Relaxed structures: Bi2GeO5

Biaxial strain was applied to Bi2GeO5 in the (100) plane. Positive strain is tensile. The atoms and the rest of the lattice relaxed, so that the only stress is the imposed one.

Bi2GeO5 (Cmc21), -0.75% biaxial strain in the (100) plane, relaxed in r2SCAN:
{"group": "Cmc2_1", "cell": {"a": 15.808, "b": 5.478, "c": 5.361}, "sites": [["Bi", "8b", 0.1683, 0.2218, 0.9987], ["Ge", "4a", 0, 0.3128, 0.5335], ["O", "4a", 0, 0.4121, 0.2156], ["O", "8b", 0.0958, 0.1692, 0.5863], ["O", "8b", 0.2478, 0.0126, 0.2719]]}

Bi2GeO5 (Cmc21), -0.75% biaxial strain in the (100) plane, relaxed in PBEsol:
{"group": "Cmc2_1", "cell": {"a": 15.748, "b": 5.464, "c": 5.316}, "sites": [["Bi", "8b", 0.1682, 0.225, 0.0081], ["Ge", "4a", 0, 0.3137, 0.5279], ["O", "4a", 0, 0.4, 0.1996], ["O", "8b", 0.0974, 0.175, 0.5851], ["O", "8b", 0.25, 0.0066, 0.2744]]}

Bi2GeO5 (Cmc21), +0.75% biaxial strain in the (100) plane, relaxed in r2SCAN:
{"group": "Cmc2_1", "cell": {"a": 15.639, "b": 5.561, "c": 5.442}, "sites": [["Bi", "8b", 0.1685, 0.2169, 0.9896], ["Ge", "4a", 0, 0.3148, 0.539], ["O", "4a", 0, 0.4208, 0.2288], ["O", "8b", 0.0959, 0.1674, 0.5888], ["O", "8b", 0.2484, 0.0164, 0.2692]]}

Bi2GeO5 (Cmc21), +0.75% biaxial strain in the (100) plane, relaxed in PBEsol:
{"group": "Cmc2_1", "cell": {"a": 15.563, "b": 5.547, "c": 5.396}, "sites": [["Bi", "8b", 0.1686, 0.2203, 0.9995], ["Ge", "4a", 0, 0.3153, 0.5336], ["O", "4a", 0, 0.408, 0.2124], ["O", "8b", 0.0975, 0.172, 0.5883], ["O", "8b", 0.2491, 0.4911, 0.7706]]}

Bi2GeO5 (Cmc21), +1.5% biaxial strain in the (100) plane, relaxed in r2SCAN:
{"group": "Cmc2_1", "cell": {"a": 15.559, "b": 5.602, "c": 5.482}, "sites": [["Bi", "8b", 0.1687, 0.2144, 0.9849], ["Ge", "4a", 0, 0.316, 0.5417], ["O", "4a", 0, 0.4251, 0.2353], ["O", "8b", 0.0959, 0.1669, 0.5898], ["O", "8b", 0.2486, 0.0186, 0.2682]]}

Bi2GeO5 (Cmc21), +1.5% biaxial strain in the (100) plane, relaxed in PBEsol:
{"group": "Cmc2_1", "cell": {"a": 15.473, "b": 5.588, "c": 5.436}, "sites": [["Bi", "8b", 0.1688, 0.2179, 0.9953], ["Ge", "4a", 0, 0.3163, 0.5362], ["O", "4a", 0, 0.412, 0.2184], ["O", "8b", 0.0975, 0.1708, 0.5896], ["O", "8b", 0.2487, 0.4897, 0.7691]]}

Bi2GeO5 (Cmc21), +1.5% biaxial strain in the (100) plane, other dimensions held, relaxed in r2SCAN:
{"group": "Cmc2_1", "cell": {"a": 15.723, "b": 5.602, "c": 5.482}, "sites": [["Bi", "8b", 0.1688, 0.2143, 0.9819], ["Ge", "4a", 0, 0.3155, 0.5438], ["O", "4a", 0, 0.426, 0.2379], ["O", "8b", 0.0952, 0.166, 0.5911], ["O", "8b", 0.2476, 0.0207, 0.2676]]}

Bi2GeO5 (Cmc21), +1.5% biaxial strain in the (100) plane, other dimensions held, relaxed in PBEsol:
{"group": "Cmc2_1", "cell": {"a": 15.656, "b": 5.588, "c": 5.436}, "sites": [["Bi", "8b", 0.169, 0.2178, 0.9922], ["Ge", "4a", 0, 0.3158, 0.5387], ["O", "4a", 0, 0.4127, 0.2213], ["O", "8b", 0.0966, 0.1699, 0.5914], ["O", "8b", 0.2495, 0.4884, 0.7678]]}
